Relaxed structures: TaMoS4

Sheets with different numbers of (100) layers were taken from layered TaMoS4, stacked as in the bulk. Indices refer to the conventional cell of the ordered crystal (Pc). On the hexagonal axes of the simpler crystal in which Mo and Ta aren't told apart, (100) is of the type {0001}. Each sheet stands free in vacuum, and its atoms and in-plane lattice relaxed.

TaMoS4 (Pc), relaxed in rVV10:
{"group": "Pc", "cell": {"a": 6.38, "b": 6.606, "c": 5.709, "beta": 107.38}, "sites": [["Mo", "2a", 0.9992, 0.1193, 0.9975], ["S", "2a", 0.2563, 0.3721, 0.9242], ["S", "2a", 0.257, 0.1222, 0.4135], ["S", "2a", 0.7421, 0.1222, 0.2417], ["S", "2a", 0.7425, 0.3721, 0.7525], ["Ta", "2a", 0.999, 0.3693, 0.5026]]}

A sheet of TaMoS4 (Pc), 1 layer, relaxed in r2SCAN+D3(BJ):
12
Lattice="5.6443 0 0 0 6.5292 0 0 0 16.1352" pbc="T T F"
S 0.979 0.799 6.522
S 3.728 2.427 6.529
S 0.906 4.102 6.529
S 3.801 5.73 6.522
Mo 2.839 0.77 8.069
Ta 5.621 2.404 8.069
Ta 2.799 4.125 8.069
Mo 0.017 5.759 8.069
S 0.979 0.799 9.616
S 3.728 2.427 9.609
S 0.906 4.102 9.609
S 3.801 5.73 9.616

A sheet of TaMoS4 (Pc), 1 layer, relaxed in rVV10:
12
Lattice="5.7102 0 0 0 6.6086 0 0 0 16.1352" pbc="T T F"
S 0.986 0.808 6.5
S 3.775 2.457 6.505
S 0.92 4.151 6.505
S 3.841 5.8 6.5
Mo 2.871 0.784 8.069
Ta 5.689 2.437 8.069
Ta 2.834 4.172 8.069
Mo 0.016 5.824 8.069
S 0.986 0.808 9.637
S 3.775 2.457 9.633
S 0.92 4.151 9.633
S 3.841 5.8 9.637

A sheet of TaMoS4 (Pc), 2 layers, relaxed in r2SCAN+D3(BJ):
24
Lattice="5.6376 0 0 0 6.5246 0 0 0 22.2261" pbc="T T F"
S 0.973 0.796 6.535
S 3.721 2.424 6.539
S 0.902 4.101 6.539
S 3.792 5.728 6.535
Mo 2.83 0.772 8.088
Ta 5.613 2.404 8.082
Ta 2.794 4.121 8.082
Mo 0.011 5.752 8.088
S 0.971 0.8 9.628
S 3.722 2.428 9.619
S 0.904 4.097 9.619
S 3.789 5.725 9.628
S 4.73 0.8 12.599
S 1.841 2.428 12.61
S 4.66 4.096 12.61
S 1.911 5.725 12.599
Mo 0.951 0.772 14.141
Ta 3.733 2.403 14.148
Ta 0.914 4.121 14.148
Mo 3.77 5.753 14.141
S 4.732 0.796 15.692
S 1.841 2.424 15.689
S 4.66 4.101 15.689
S 1.913 5.728 15.692

A sheet of TaMoS4 (Pc), 2 layers, relaxed in rVV10:
24
Lattice="5.7084 0 0 0 6.6072 0 0 0 22.2261" pbc="T T F"
S 0.984 0.806 6.495
S 3.773 2.455 6.496
S 0.919 4.152 6.496
S 3.839 5.802 6.495
Mo 2.867 0.786 8.07
Ta 5.688 2.438 8.062
Ta 2.834 4.169 8.062
Mo 0.013 5.821 8.07
S 0.981 0.81 9.632
S 3.775 2.459 9.625
S 0.921 4.148 9.625
S 3.836 5.798 9.632
S 4.783 0.81 12.596
S 1.865 2.46 12.604
S 4.719 4.147 12.604
S 1.929 5.797 12.596
Mo 0.959 0.786 14.159
Ta 3.78 2.437 14.168
Ta 0.926 4.17 14.168
Mo 3.814 5.822 14.159
S 4.785 0.806 15.733
S 1.864 2.455 15.732
S 4.718 4.152 15.732
S 1.931 5.802 15.733
